Orthorhombic Mg6SeSTe4 from first principles

Mg6SeSTe4 was derived from Zn3STe2 (I-4m2; itself made from ZnTe by substitution) by replacing 50% of the S by Se in an ordered pattern, then replacing Zn by Mg.

How was it computed?
Structure relaxed by r2SCAN in the program VASP. Relaxed separately: PBE (VASP) and the machine-learned potential PET-MAD-S 1.6+D3(BJ).

Computing times, on virtual CPUs of a shared server
Method | k-points | One run
r2SCAN (VASP) | 4×4×4 | 9.4 min on 2 CPUs
PBE (VASP) | 4×4×4 | 2.7 min on 1 CPU
MS2 (VASP) | 4×4×4 | 12 min on 2 CPUs
PET-MAD-S 1.6+D3(BJ) | n/a | under 1 s on 1 CPU
One run is the wall time to compute the 12-atom cell from scratch, at fixed geometry with those k-points, plus any analysis of its bands, orbitals and charges, which differs between methods.

Spin-orbit coupling is left out of the properties listed below, though the crystal holds Te. The formation energy's elemental references include the S8 molecule.

What does the calculation predict?
Method | Band gap (eV) | Formation energy (eV/atom) | Volume per atom (Å³) | Bulk modulus (GPa)
r2SCAN | 2.72 | −1.196 | 30.26 | n/a
PBE | 2.06 | −1.003 | 30.94 | n/a
PET-MAD-S 1.6+D3(BJ) | n/a | −1.213 | 29.80 | 41

In r2SCAN the gap is direct; the valence edge is mainly Te p; the conduction edge is mainly Mg s and Te s.

What is known of its stability?
At 0 K, PET-MAD-S 1.6+D3(BJ) finds no imaginary vibration in a supercell of 48 atoms.

Where are the atoms?
The crystal is orthorhombic (C222). Its primitive cell in extended XYZ format, in Å:
12
Lattice="-4.426 4.426 0 -4.4266 -4.4266 0 2.2133 2.2133 9.268" pbc="T T T"
Se -4.426 2.213 4.634
S 0 2.213 4.634
Mg -2.148 2.208 5.93
Mg -2.279 -2.209 5.93
Mg -0.005 0.065 3.338
Mg -4.422 -0.066 3.338
Mg -6.627 2.2 0
Mg -2.226 2.226 0
Te -6.639 0 1.682
Te -2.213 0 1.663
Te -2.213 4.426 7.586
Te -2.213 0 7.605